Relaxed structures: YSc2ZrSb2

In YSc2ZrSb2, one Zr atom in 5 was replaced by Nb or W. All runs used one cell of 30 atoms, in which the atoms and the lattice relaxed.

YSc2ZrSb2 (I4mm), relaxed in PBEsol (our DFT code):
{"group": "I4mm", "cell": {"a": 4.16, "c": 16.08}, "sites": [["Sb", "2a", 0, 0, 0.5468], ["Sb", "2a", 0, 0, 0.8136], ["Sc", "4b", 0, 0.5, 0.1827], ["Y", "2a", 0, 0, 0.9998], ["Zr", "2a", 0, 0, 0.3558]]}

YSc2ZrSb2 (I4mm), relaxed in r2SCAN+SOC (our DFT code):
{"group": "I4mm", "cell": {"a": 4.222, "c": 16.164}, "sites": [["Sb", "2a", 0, 0, 0.5467], ["Sb", "2a", 0, 0, 0.8137], ["Sc", "4b", 0, 0.5, 0.1832], ["Y", "2a", 0, 0, 0.0004], ["Zr", "2a", 0, 0, 0.354]]}

YSc2ZrSb2 (I4mm), relaxed in r2SCAN-L (VASP):
{"group": "I4mm", "cell": {"a": 4.23, "c": 16.072}, "sites": [["Sb", "2a", 0, 0, 0.5466], ["Sb", "2a", 0, 0, 0.8137], ["Sc", "4b", 0, 0.5, 0.1834], ["Y", "2a", 0, 0, 0.0008], ["Zr", "2a", 0, 0, 0.3533]]}

YSc2ZrSb2 (I4mm), relaxed in HSE06 (our DFT code):
{"group": "I4mm", "cell": {"a": 4.194, "c": 16.194}, "sites": [["Sb", "2a", 0, 0, 0.5462], ["Sb", "2a", 0, 0, 0.8142], ["Sc", "4b", 0, 0.5, 0.1822], ["Y", "2a", 0, 0, 0.0008], ["Zr", "2a", 0, 0, 0.3556]]}

Nb substituting for Zr in YSc2ZrSb2 (I4mm), 1 in 5, relaxed in r2SCAN (our DFT code):
{"group": "I4", "cell": {"a": 9.449, "c": 16.054}, "sites": [["Nb", "2a", 0, 0, 0.253], ["Sb", "2a", 0, 0, 0.0555], ["Sb", "2a", 0, 0, 0.7869], ["Sb", "8c", 0.0997, 0.7001, 0.5533], ["Sb", "8c", 0.1002, 0.7024, 0.2858], ["Sc", "4b", 0, 0.5, 0.4148], ["Sc", "8c", 0.0985, 0.1982, 0.415], ["Sc", "8c", 0.1019, 0.2, 0.9168], ["Y", "2a", 0, 0, 0.5997], ["Y", "8c", 0.1, 0.7012, 0.0993], ["Zr", "8c", 0.0987, 0.6994, 0.747]]}

Nb substituting for Zr in YSc2ZrSb2 (I4mm), 1 in 5, relaxed in PBEsol (our DFT code):
{"group": "I4", "cell": {"a": 9.278, "c": 16.025}, "sites": [["Nb", "2a", 0, 0, 0.0469], ["Sb", "2a", 0, 0, 0.5867], ["Sb", "2a", 0, 0, 0.8552], ["Sb", "8c", 0.0995, 0.6997, 0.3533], ["Sb", "8c", 0.1, 0.7044, 0.0859], ["Sc", "4b", 0, 0.5, 0.2153], ["Sc", "8c", 0.0984, 0.1986, 0.2169], ["Sc", "8c", 0.1023, 0.1997, 0.7176], ["Y", "2a", 0, 0, 0.4004], ["Y", "8c", 0.1, 0.7013, 0.9001], ["Zr", "8c", 0.0981, 0.6987, 0.5445]]}

Nb substituting for Zr in YSc2ZrSb2 (I4mm), 1 in 5, relaxed in r2SCAN+SOC (our DFT code):
{"group": "I4", "cell": {"a": 9.445, "c": 16.053}, "sites": [["Nb", "2a", 0, 0, 0.2531], ["Sb", "2a", 0, 0, 0.0556], ["Sb", "2a", 0, 0, 0.7867], ["Sb", "8c", 0.0996, 0.7, 0.5534], ["Sb", "8c", 0.1002, 0.7023, 0.2857], ["Sc", "4b", 0, 0.5, 0.4148], ["Sc", "8c", 0.0985, 0.1983, 0.415], ["Sc", "8c", 0.1018, 0.2001, 0.9168], ["Y", "2a", 0, 0, 0.5996], ["Y", "8c", 0.1, 0.7013, 0.0992], ["Zr", "8c", 0.0986, 0.6994, 0.7471]]}

Nb substituting for Zr in YSc2ZrSb2 (I4mm), 1 in 5, relaxed in r2SCAN-L (VASP):
{"group": "I4", "cell": {"a": 9.469, "c": 15.959}, "sites": [["Nb", "2a", 0, 0, 0.255], ["Sb", "2a", 0, 0, 0.0561], ["Sb", "2a", 0, 0, 0.7867], ["Sb", "8c", 0.0997, 0.7001, 0.5534], ["Sb", "8c", 0.1003, 0.7017, 0.2856], ["Sc", "4b", 0, 0.5, 0.4148], ["Sc", "8c", 0.0987, 0.1982, 0.4145], ["Sc", "8c", 0.1018, 0.1999, 0.9166], ["Y", "2a", 0, 0, 0.5992], ["Y", "8c", 0.1, 0.7009, 0.0985], ["Zr", "8c", 0.099, 0.6996, 0.7479]]}

Nb substituting for Zr in YSc2ZrSb2 (I4mm), 1 in 5, relaxed in HSE06 (our DFT code):
{"group": "I4", "cell": {"a": 9.378, "c": 16.081}, "sites": [["Nb", "2a", 0, 0, 0.2492], ["Sb", "2a", 0, 0, 0.056], ["Sb", "2a", 0, 0, 0.7862], ["Sb", "8c", 0.0995, 0.6999, 0.5538], ["Sb", "8c", 0.1002, 0.7036, 0.2854], ["Sc", "4b", 0, 0.5, 0.4153], ["Sc", "8c", 0.0985, 0.1985, 0.4164], ["Sc", "8c", 0.1019, 0.1999, 0.9179], ["Y", "2a", 0, 0, 0.5993], ["Y", "8c", 0.1001, 0.7016, 0.0992], ["Zr", "8c", 0.0977, 0.699, 0.7454]]}

W substituting for Zr in YSc2ZrSb2 (I4mm), 1 in 5, relaxed in r2SCAN (our DFT code):
{"group": "I4", "cell": {"a": 9.526, "c": 15.948}, "sites": [["Sb", "2a", 0, 0, 0.0519], ["Sb", "2a", 0, 0, 0.7864], ["Sb", "8c", 0.0993, 0.7002, 0.285], ["Sb", "8c", 0.1002, 0.7, 0.5531], ["Sc", "4b", 0, 0.5, 0.4142], ["Sc", "8c", 0.0989, 0.197, 0.4117], ["Sc", "8c", 0.102, 0.2014, 0.9141], ["W", "2a", 0, 0, 0.2873], ["Y", "2a", 0, 0, 0.5999], ["Y", "8c", 0.1008, 0.7002, 0.0972], ["Zr", "8c", 0.1005, 0.7014, 0.7487]]}

W substituting for Zr in YSc2ZrSb2 (I4mm), 1 in 5, relaxed in PBEsol (our DFT code):
{"group": "I4", "cell": {"a": 9.365, "c": 15.849}, "sites": [["Sb", "2a", 0, 0, 0.0543], ["Sb", "2a", 0, 0, 0.7866], ["Sb", "8c", 0.0997, 0.7002, 0.5531], ["Sb", "8c", 0.0998, 0.7001, 0.285], ["Sc", "4b", 0, 0.5, 0.4149], ["Sc", "8c", 0.0984, 0.1963, 0.4122], ["Sc", "8c", 0.1028, 0.2006, 0.9158], ["W", "2a", 0, 0, 0.2793], ["Y", "2a", 0, 0, 0.6001], ["Y", "8c", 0.1005, 0.7007, 0.0979], ["Zr", "8c", 0.0999, 0.7012, 0.7469]]}

W substituting for Zr in YSc2ZrSb2 (I4mm), 1 in 5, relaxed in r2SCAN+SOC (our DFT code):
{"group": "I4", "cell": {"a": 9.521, "c": 15.949}, "sites": [["Sb", "2a", 0, 0, 0.0521], ["Sb", "2a", 0, 0, 0.7865], ["Sb", "8c", 0.0994, 0.7002, 0.2851], ["Sb", "8c", 0.1001, 0.7, 0.5531], ["Sc", "4b", 0, 0.5, 0.4142], ["Sc", "8c", 0.0989, 0.197, 0.4118], ["Sc", "8c", 0.1021, 0.2014, 0.9142], ["W", "2a", 0, 0, 0.2861], ["Y", "2a", 0, 0, 0.6], ["Y", "8c", 0.1008, 0.7002, 0.0973], ["Zr", "8c", 0.1003, 0.7014, 0.7487]]}

W substituting for Zr in YSc2ZrSb2 (I4mm), 1 in 5, relaxed in HSE06 (our DFT code):
{"group": "I4", "cell": {"a": 9.495, "c": 15.88}, "sites": [["Sb", "2a", 0, 0, 0.0534], ["Sb", "2a", 0, 0, 0.7862], ["Sb", "8c", 0.0997, 0.6995, 0.2854], ["Sb", "8c", 0.1001, 0.7001, 0.5531], ["Sc", "4b", 0, 0.5, 0.4143], ["Sc", "8c", 0.0991, 0.1969, 0.4113], ["Sc", "8c", 0.1013, 0.2013, 0.9146], ["W", "2a", 0, 0, 0.2846], ["Y", "2a", 0, 0, 0.5998], ["Y", "8c", 0.1009, 0.7003, 0.0974], ["Zr", "8c", 0.101, 0.7004, 0.7485]]}
